Relaxed structures: Ba3Hf2Se7

In Ba3Hf2Se7, every Ba atom was replaced by Ca or Sr. Each began in the structure of Ba3Hf2Se7, and the atoms and the lattice relaxed within its symmetry.

Ba3Hf2Se7 (I4/mmm), unstable to distortion according to a learned potential, relaxed in PBEsol (VASP):
{"group": "I4/mmm", "cell": {"a": 5.141, "c": 26.305}, "sites": [["Ba", "2a", 0, 0, 0], ["Ba", "4e", 0, 0, 0.1797], ["Hf", "4e", 0, 0, 0.3987], ["Se", "2b", 0, 0, 0.5], ["Se", "4e", 0, 0, 0.3002], ["Se", "8g", 0, 0.5, 0.0956]]}

Ba3Hf2Se7 (I4/mmm), unstable to distortion according to a learned potential, relaxed in r2SCAN (VASP):
{"group": "I4/mmm", "cell": {"a": 5.188, "c": 26.689}, "sites": [["Ba", "2a", 0, 0, 0], ["Ba", "4e", 0, 0, 0.1807], ["Hf", "4e", 0, 0, 0.3993], ["Se", "2b", 0, 0, 0.5], ["Se", "4e", 0, 0, 0.3014], ["Se", "8g", 0, 0.5, 0.096]]}

Ca3Hf2Se7 (I4/mmm), unstable to distortion according to a learned potential, relaxed in PBEsol (VASP):
{"group": "I4/mmm", "cell": {"a": 5.106, "c": 24.453}, "sites": [["Ca", "2a", 0, 0, 0], ["Ca", "4e", 0, 0, 0.1731], ["Hf", "4e", 0, 0, 0.3902], ["Se", "2b", 0, 0, 0.5], ["Se", "4e", 0, 0, 0.2879], ["Se", "8g", 0, 0.5, 0.0986]]}

Sr3Hf2Se7 (I4/mmm), unstable to distortion according to a learned potential, relaxed in PBEsol (VASP):
{"group": "I4/mmm", "cell": {"a": 5.118, "c": 25.489}, "sites": [["Hf", "4e", 0, 0, 0.3952], ["Se", "2b", 0, 0, 0.5], ["Se", "4e", 0, 0, 0.295], ["Se", "8g", 0, 0.5, 0.0971], ["Sr", "2a", 0, 0, 0], ["Sr", "4e", 0, 0, 0.1775]]}

Sr3Hf2Se7 (I4/mmm), unstable to distortion according to a learned potential, relaxed in r2SCAN (VASP):
{"group": "I4/mmm", "cell": {"a": 5.156, "c": 25.836}, "sites": [["Hf", "4e", 0, 0, 0.3958], ["Se", "2b", 0, 0, 0.5], ["Se", "4e", 0, 0, 0.2962], ["Se", "8g", 0, 0.5, 0.0978], ["Sr", "2a", 0, 0, 0], ["Sr", "4e", 0, 0, 0.179]]}

Sr3Hf2Se7 (I4/mmm), held on the lattice of Ba3Hf2Se7, relaxed in HSE06 (VASP):
{"group": "I4/mmm", "cell": {"a": 5.181, "c": 26.588}, "sites": [["Hf", "4e", 0, 0, 0.396], ["Se", "2b", 0, 0, 0.5], ["Se", "4e", 0, 0, 0.2983], ["Se", "8g", 0, 0.5, 0.0984], ["Sr", "2a", 0, 0, 0], ["Sr", "4e", 0, 0, 0.1799]]}

Sr3Hf2Se7 (I4/mmm), held on the lattice of Ba3Hf2Se7, relaxed in PBEsol (VASP):
{"group": "I4/mmm", "cell": {"a": 5.141, "c": 26.304}, "sites": [["Hf", "4e", 0, 0, 0.3957], ["Se", "2b", 0, 0, 0.5], ["Se", "4e", 0, 0, 0.2971], ["Se", "8g", 0, 0.5, 0.0981], ["Sr", "2a", 0, 0, 0], ["Sr", "4e", 0, 0, 0.1793]]}

Sr3Hf2Se7 (I4/mmm), held on the lattice of Ba3Hf2Se7, relaxed in r2SCAN (VASP):
{"group": "I4/mmm", "cell": {"a": 5.188, "c": 26.685}, "sites": [["Hf", "4e", 0, 0, 0.3962], ["Se", "2b", 0, 0, 0.5], ["Se", "4e", 0, 0, 0.2983], ["Se", "8g", 0, 0.5, 0.0986], ["Sr", "2a", 0, 0, 0], ["Sr", "4e", 0, 0, 0.1803]]}
